Relaxed structures: NbWSe3S

In a sheet of NbWSe3S, every Se atom was replaced by O or Te. Each began in the structure of NbWSe3S, and the atoms and the in-plane lattice relaxed within its symmetry.

A sheet of NbWSO3, relaxed in PBEsol (VASP):
12
Lattice="5.9041 0 0 -2.9521 5.147 0 0 0 15.8063" pbc="T T F"
S 4.428 0.861 6.235
O -0.057 3.443 6.723
O 3.009 3.443 6.723
O 1.476 0.814 6.8
Nb -1.476 2.638 7.943
Nb 1.476 2.638 7.863
W 0 5.101 7.903
W 2.952 5.101 7.903
O 4.428 0.814 9.006
O 0.057 3.443 9.083
O 2.895 3.443 9.083
S 1.476 0.861 9.572

A sheet of NbWTe3S, relaxed in PBEsol (VASP):
12
Lattice="6.8726 0 0 -3.4363 5.9413 0 0 0 16.6234" pbc="T T F"
Te 1.718 0.959 6.347
Te -0.001 3.997 6.455
Te 3.437 3.997 6.455
S 5.154 0.942 6.842
W 0 0.112 8.312
W 3.436 0.112 8.312
Nb 1.718 2.866 8.33
Nb 5.154 2.866 8.293
S 1.718 0.942 9.781
Te 0.001 3.997 10.168
Te 3.436 3.997 10.168
Te 5.154 0.959 10.276

A sheet of NbWTe3S, held on the lattice of NbWSe3S, relaxed in PBEsol (VASP):
12
Lattice="6.6374 0 0 -3.3187 5.7653 0 0 0 16.4036" pbc="T T F"
Te 1.659 0.945 6.244
Te -0.004 3.865 6.212
Te 3.323 3.865 6.212
S 4.978 0.937 6.755
Nb -1.659 2.889 8.195
Nb 1.659 2.889 8.205
W 0 5.757 8.2
W 3.319 5.757 8.2
S 1.659 0.937 9.645
Te 4.978 0.945 10.156
Te 0.004 3.865 10.188
Te 3.314 3.865 10.188
